Relaxed structures: CdTaVO6

Films of CdTaVO6 with (010) faces were cut to different thicknesses. Each has the bulk's composition, and bare surfaces. Indices refer to the conventional cell of the ordered crystal (Cm). The in-plane lattice was held at the bulk's, and all atoms relaxed.

The (010) surface of CdTaVO6 (Cm), 3.7 Å film, relaxed in PBEsol (VASP):
18
Lattice="9.2294 -0.0001 0 -2.2288 6.6291 0 0 0 14.8447" pbc="T T F"
O 5.344 6.557 6.018
O 1.708 0.106 6.101
O 0.686 4.329 6.288
O 4.114 1.085 6.477
O 6.313 2.523 6.51
V 0.911 6.154 6.715
Ta 6.016 0.439 6.822
O 2.932 5.385 6.874
Cd 3.477 3.252 7.436
Cd 6.978 6.566 7.409
O -0.568 2.07 7.97
Ta 0.286 3.753 8.023
V 6.641 2.84 8.129
O 0.584 5.838 8.335
O 7.615 4.4 8.367
O 6.415 1.014 8.557
O 5.209 3.421 8.744
O 1.844 3.242 8.827

The (010) surface of CdTaVO6 (Cm), 5.5 Å film, relaxed in PBEsol (VASP):
27
Lattice="9.2294 -0.0001 0 -2.2288 6.6291 0 0 0 16.6894" pbc="T T F"
O 7.517 0.035 5.504
O 4.171 1.009 5.99
O 2.875 5.278 6.219
Ta 6.131 0.243 6.544
Cd 3.428 3.177 6.608
O 0.425 4.536 6.604
O 1.684 0.349 6.743
V 0.928 6.27 6.655
O 6.276 2.235 6.909
Cd -0.007 0.044 8.345
O -0.59 2.111 8.345
O 2.055 3.025 8.345
V 6.329 3.173 8.345
Ta 0.293 3.699 8.345
O 4.771 3.829 8.345
O 7.48 4.528 8.345
O 1.446 6.36 8.345
O 4.591 6.511 8.345
O 6.276 2.235 9.78
O 1.684 0.349 9.947
V 0.928 6.27 10.034
Ta 6.131 0.243 10.145
Cd 3.428 3.177 10.081
O 0.425 4.536 10.085
O 2.875 5.278 10.47
O 4.171 1.009 10.699
O 7.517 0.035 11.185

The (010) surface of CdTaVO6 (Cm), 7.4 Å film, relaxed in PBEsol (VASP):
36
Lattice="9.2294 -0.0001 0 -2.2288 6.6291 0 0 0 18.5341" pbc="T T F"
O 4.111 1.004 6.158
O 0.465 4.526 6.33
O 3.057 5.305 6.394
O 5.594 6.52 6.439
O 6.341 2.419 6.525
O 1.617 0.352 6.705
Ta 6.1 0.356 6.669
Cd 3.623 3.188 6.729
V 0.836 6.238 6.737
O -0.699 2.176 8.136
Ta 0.377 3.708 8.1
O 7.486 4.452 8.137
Cd 9.153 0.023 8.244
V 6.572 2.994 8.159
O 2.071 2.997 8.289
O 1.037 5.819 8.421
O 6.009 0.782 8.49
O 4.985 3.486 8.54
O 1.484 0.172 9.994
O 0.28 4.097 10.044
O 6.766 2.504 10.113
O 5.571 6.311 10.245
Cd 3.424 3.338 10.29
Ta 6.106 0.394 10.434
O 3.986 1.137 10.397
O 2.801 5.491 10.398
V 0.843 6.308 10.375
V 6.565 2.924 11.797
O 5.117 3.666 11.829
Cd -2.106 6.503 11.805
Ta 0.371 3.671 11.866
O 0.612 5.734 12.009
O -0.443 1.99 12.14
O 2.094 3.206 12.095
O 6.194 1.211 12.204
O 7.612 4.318 12.376
